Relaxed structures: InGa3O6

Biaxial strain was applied to InGa3O6 in the (010) plane. Positive strain is tensile. Indices refer to the conventional cell of the ordered crystal (Cm). The atoms and the rest of the lattice relaxed, so that the only stress is the imposed one.

InGa3O6 (Cm), -1% biaxial strain in the (010) plane, relaxed in PBEsol (VASP):
{"group": "Cm", "cell": {"a": 12.473, "b": 3.161, "c": 5.882, "beta": 102.97}, "sites": [["Ga", "2a", 0.0858, 0, 0.7925], ["Ga", "2a", 0.3449, 0, 0.693], ["Ga", "2a", 0.4033, 0.5, 0.2013], ["In", "2a", 0.1562, 0.5, 0.3174], ["O", "2a", 0.0056, 0.5, 0.7424], ["O", "2a", 0.1694, 0, 0.0893], ["O", "2a", 0.1772, 0, 0.581], ["O", "2a", 0.3341, 0.5, 0.4508], ["O", "2a", 0.3405, 0.5, 0.8874], ["O", "2a", 0.4829, 0, 0.2449]]}

InGa3O6 (Cm), +1% biaxial strain in the (010) plane, relaxed in PBEsol (VASP):
{"group": "Cm", "cell": {"a": 12.725, "b": 3.121, "c": 6.001, "beta": 102.97}, "sites": [["Ga", "2a", 0.0973, 0, 0.7996], ["Ga", "2a", 0.1537, 0.5, 0.3091], ["Ga", "2a", 0.4128, 0.5, 0.2064], ["In", "2a", 0.3446, 0, 0.6797], ["O", "2a", 0.0168, 0.5, 0.7533], ["O", "2a", 0.157, 0, 0.1125], ["O", "2a", 0.1674, 0, 0.5529], ["O", "2a", 0.3221, 0.5, 0.4156], ["O", "2a", 0.3339, 0.5, 0.9105], ["O", "2a", 0.4943, 0, 0.2602]]}

InGa3O6 (Cm), +2% biaxial strain in the (010) plane, relaxed in PBEsol (VASP):
{"group": "Cm", "cell": {"a": 12.851, "b": 3.103, "c": 6.06, "beta": 102.97}, "sites": [["Ga", "2a", 0.0877, 0, 0.7939], ["Ga", "2a", 0.347, 0, 0.6902], ["Ga", "2a", 0.4025, 0.5, 0.2], ["In", "2a", 0.1551, 0.5, 0.3214], ["O", "2a", 0.0058, 0.5, 0.7389], ["O", "2a", 0.1645, 0, 0.0894], ["O", "2a", 0.1779, 0, 0.5855], ["O", "2a", 0.332, 0.5, 0.4457], ["O", "2a", 0.3442, 0.5, 0.8875], ["O", "2a", 0.4832, 0, 0.2475]]}

InGa3O6 (Cm), +2% biaxial strain in the (010) plane, other dimensions held, relaxed in PBEsol (VASP):
{"group": "Cm", "cell": {"a": 12.851, "b": 3.141, "c": 6.06, "beta": 102.97}, "sites": [["Ga", "2a", 0.0966, 0, 0.7997], ["Ga", "2a", 0.1527, 0.5, 0.3095], ["Ga", "2a", 0.4129, 0.5, 0.2063], ["In", "2a", 0.3448, 0, 0.6782], ["O", "2a", 0.0173, 0.5, 0.7527], ["O", "2a", 0.1547, 0, 0.1131], ["O", "2a", 0.1679, 0, 0.5549], ["O", "2a", 0.3219, 0.5, 0.4144], ["O", "2a", 0.3375, 0.5, 0.9095], ["O", "2a", 0.4937, 0, 0.2617]]}
